Relaxed structures: Sr3Cu2Fe2As4

In Sr3Cu2Fe2As4, one Sr atom in 9 (next to 6 As and 6 Cu) was replaced by La or Eu. All runs used one cell of 33 atoms, in which the atoms and the lattice relaxed.

Sr3Cu2Fe2As4 (P-3m1), spin-polarized, relaxed in PBEsol:
{"group": "P-3m1", "cell": {"a": 4.081, "c": 15.721}, "sites": [["As", "2d", "1/3", "2/3", 0.1376], ["As", "2d", "1/3", "2/3", 0.5959], ["Cu", "2d", "1/3", "2/3", 0.8595], ["Fe", "2d", "1/3", "2/3", 0.4516], ["Sr", "1a", 0, 0, 0], ["Sr", "2c", 0, 0, 0.2786]]}

Sr3Cu2Fe2As4 (P-3m1), spin-polarized, relaxed in HSE06 (doubtful):
{"group": "P-3m1", "cell": {"a": 4.223, "c": 15.976}, "sites": [["As", "2d", "1/3", "2/3", 0.3935], ["As", "2d", "1/3", "2/3", 0.8656], ["Cu", "2d", "1/3", "2/3", 0.1354], ["Fe", "2d", "1/3", "2/3", 0.5504], ["Sr", "1a", 0, 0, 0], ["Sr", "2c", 0, 0, 0.2701]]}

La substituting for Sr (next to 6 As and 6 Cu) in Sr3Cu2Fe2As4 (P-3m1), 1 in 9, spin-polarized, relaxed in PBEsol:
{"group": "P-31m", "cell": {"a": 7.076, "c": 15.61}, "sites": [["As", "6k", 0, 0.3328, 0.1349], ["As", "6k", 0, 0.3334, 0.5963], ["Cu", "6k", 0, 0.3331, 0.8622], ["Fe", "6k", 0, 0.3333, 0.451], ["La", "1a", 0, 0, 0], ["Sr", "2c", "1/3", "2/3", 0], ["Sr", "2e", 0, 0, 0.2785], ["Sr", "4h", "1/3", "2/3", 0.2781]]}

La substituting for Sr (next to 6 As and 6 Cu) in Sr3Cu2Fe2As4 (P-3m1), 1 in 9, spin-polarized, relaxed in r2SCAN (doubtful):
{"group": "P-31m", "cell": {"a": 7.224, "c": 15.931}, "sites": [["As", "6k", 0, 0.3324, 0.1321], ["As", "6k", 0, 0.3337, 0.6045], ["Cu", "6k", 0, 0.3332, 0.865], ["Fe", "6k", 0, 0.3328, 0.451], ["La", "1a", 0, 0, 0], ["Sr", "2c", "1/3", "2/3", 0], ["Sr", "2e", 0, 0, 0.2751], ["Sr", "4h", "1/3", "2/3", 0.2746]]}

La substituting for Sr (next to 6 As and 6 Cu) in Sr3Cu2Fe2As4 (P-3m1), 1 in 9, spin-polarized, relaxed in HSE06 (doubtful):
{"group": "P-31m", "cell": {"a": 7.325, "c": 15.848}, "sites": [["As", "6k", 0, 0.3312, 0.13], ["As", "6k", 0, 0.3346, 0.6084], ["Cu", "6k", 0, 0.3342, 0.8657], ["Fe", "6k", 0, 0.3304, 0.4503], ["La", "1a", 0, 0, 0], ["Sr", "2c", "1/3", "2/3", 0], ["Sr", "2e", 0, 0, 0.2737], ["Sr", "4h", "1/3", "2/3", 0.273]]}

Eu substituting for Sr (next to 6 As and 6 Cu) in Sr3Cu2Fe2As4 (P-3m1), 1 in 9, spin-polarized, relaxed in PBEsol:
{"group": "P-31m", "cell": {"a": 7.066, "c": 15.629}, "sites": [["As", "6k", 0, 0.3316, 0.1351], ["As", "6k", 0, 0.3334, 0.5964], ["Cu", "6k", 0, 0.3338, 0.8619], ["Eu", "1a", 0, 0, 0], ["Fe", "6k", 0, 0.3333, 0.4512], ["Sr", "2c", "1/3", "2/3", 0], ["Sr", "2e", 0, 0, 0.2774], ["Sr", "4h", "1/3", "2/3", 0.2772]]}

Eu substituting for Sr (next to 6 As and 6 Cu) in Sr3Cu2Fe2As4 (P-3m1), 1 in 9, spin-polarized, relaxed in r2SCAN (doubtful):
{"group": "P-31m", "cell": {"a": 7.205, "c": 15.988}, "sites": [["As", "6k", 0, 0.3321, 0.1333], ["As", "6k", 0, 0.3337, 0.6039], ["Cu", "6k", 0, 0.3334, 0.865], ["Eu", "1a", 0, 0, 0], ["Fe", "6k", 0, 0.3329, 0.4513], ["Sr", "2c", "1/3", "2/3", 0], ["Sr", "2e", 0, 0, 0.2728], ["Sr", "4h", "1/3", "2/3", 0.2725]]}

Eu substituting for Sr (next to 6 As and 6 Cu) in Sr3Cu2Fe2As4 (P-3m1), 1 in 9, spin-polarized, relaxed in HSE06 (doubtful):
{"group": "P-31m", "cell": {"a": 7.313, "c": 15.951}, "sites": [["As", "6k", 0, 0.3328, 0.1337], ["As", "6k", 0, 0.3348, 0.6067], ["Cu", "6k", 0, 0.3333, 0.8655], ["Eu", "1a", 0, 0, 0], ["Fe", "6k", 0, 0.3304, 0.4495], ["Sr", "2c", "1/3", "2/3", 0], ["Sr", "2e", 0, 0, 0.2702], ["Sr", "4h", "1/3", "2/3", 0.2697]]}
